Relaxed structures: CdTiN2

In CdTiN2, a fraction x of the Cd atoms was replaced by Mg. Every composition used one cell of 16 atoms with 4 of these sites, and the atoms and the lattice relaxed.

CdTiN2 (Pna21), relaxed in HSE06 (VASP):
{"group": "Pna2_1", "cell": {"a": 5.853, "b": 6.906, "c": 5.5}, "sites": [["Cd", "4a", 0.0884, 0.1223, 0.0011], ["N", "4a", 0.0508, 0.5963, 0.6534], ["N", "4a", 0.1076, 0.154, 0.5867], ["Ti", "4a", 0.0749, 0.6259, 0.9987]]}

MgCd3Ti4N8 (P1), relaxed in PBEsol (VASP):
16
Lattice="5.8053 0.0106 0.0006 0.0124 6.818 0.0054 0.0006 0.0043 5.4112" pbc="T T T"
Mg 0.52 0.838 0.02
Cd 3.437 2.53 0.023
Ti 0.444 4.267 0.005
N 5.247 5.879 0.449
N 2.31 4.432 0.454
N 2.463 0.654 0.789
N 5.563 2.663 0.793
Ti 2.434 0.868 2.701
Ti 5.383 2.556 2.705
Cd 2.398 4.25 2.71
Cd 5.32 6.043 2.702
N 3.523 2.373 3.166
N 0.619 1.059 3.321
N 0.303 4.102 3.521
N 3.221 6.159 3.52
Ti 3.359 5.979 5.415

MgCd3Ti4N8 (P1), relaxed in r2SCAN (VASP):
16
Lattice="5.832 0.0095 0.0004 0.0111 6.8665 0.0053 0.0004 0.0043 5.435" pbc="T T T"
Mg 0.522 0.845 0.02
Cd 3.447 2.548 0.027
Ti 0.443 4.298 0.003
N 5.268 5.924 0.443
N 2.317 4.471 0.45
N 2.463 0.653 0.793
N 5.597 2.679 0.796
Ti 2.443 0.873 2.713
Ti 5.412 2.569 2.717
Cd 2.416 4.278 2.727
Cd 5.35 6.085 2.719
N 3.545 2.381 3.171
N 0.625 1.071 3.347
N 0.3 4.124 3.537
N 3.232 6.208 3.534
Ti 3.367 6.026 5.436

MgCdTi2N4 (Pc), relaxed in PBEsol (VASP):
{"group": "Pc", "cell": {"a": 5.313, "b": 5.781, "c": 8.601, "beta": 127.99}, "sites": [["Cd", "2a", 0.6192, 0.3376, 0.6228], ["Mg", "2a", 0.8729, 0.1623, 0.3775], ["N", "2a", 0.0622, 0.3488, 0.6399], ["N", "2a", 0.2394, 0.1458, 0.3478], ["N", "2a", 0.4686, 0.2933, 0.1108], ["N", "2a", 0.7597, 0.1744, 0.9021], ["Ti", "2a", 0.1254, 0.3242, 0.1256], ["Ti", "2a", 0.373, 0.1701, 0.8734]]}

MgCdTi2N4 (Pc), relaxed in r2SCAN (VASP):
{"group": "Pc", "cell": {"a": 5.34, "b": 5.803, "c": 8.64, "beta": 128.02}, "sites": [["Cd", "2a", 0.619, 0.3371, 0.6229], ["Mg", "2a", 0.8733, 0.1623, 0.3774], ["N", "2a", 0.0633, 0.3489, 0.6393], ["N", "2a", 0.2365, 0.1455, 0.3472], ["N", "2a", 0.4692, 0.2918, 0.1113], ["N", "2a", 0.7602, 0.1725, 0.9028], ["Ti", "2a", 0.1256, 0.3233, 0.1255], ["Ti", "2a", 0.3732, 0.1695, 0.8735]]}

Mg3CdTi4N8 (P1), relaxed in PBEsol (VASP):
16
Lattice="5.7777 0.0064 -0.0005 0.0075 6.7708 0.0043 -0.0005 0.0034 5.1677" pbc="T T T"
Mg 0.491 0.8 0.047
Cd 3.39 2.561 0.044
Ti 0.451 4.256 0.017
Ti 3.351 5.921 0.013
N 2.288 4.424 0.53
N 5.212 5.823 0.515
N 2.447 0.664 0.704
N 5.532 2.629 0.709
Ti 2.424 0.85 2.599
Ti 5.354 2.539 2.603
Mg 2.384 4.246 2.638
Mg 5.28 5.947 2.643
N 3.452 2.451 2.954
N 0.559 0.945 3.098
N 0.385 4.139 3.275
N 3.279 6.038 3.27

MgTiN2 (Pnma), relaxed in HSE06 (VASP):
{"group": "Pnma", "cell": {"a": 6.056, "b": 4.242, "c": 7.064}, "sites": [["Mg", "4c", 0.0838, 0.75, 0.8806], ["N", "4c", 0.0697, 0.25, 0.3892], ["N", "4c", 0.0976, 0.25, 0.859], ["Ti", "4c", 0.0769, 0.75, 0.3718]]}
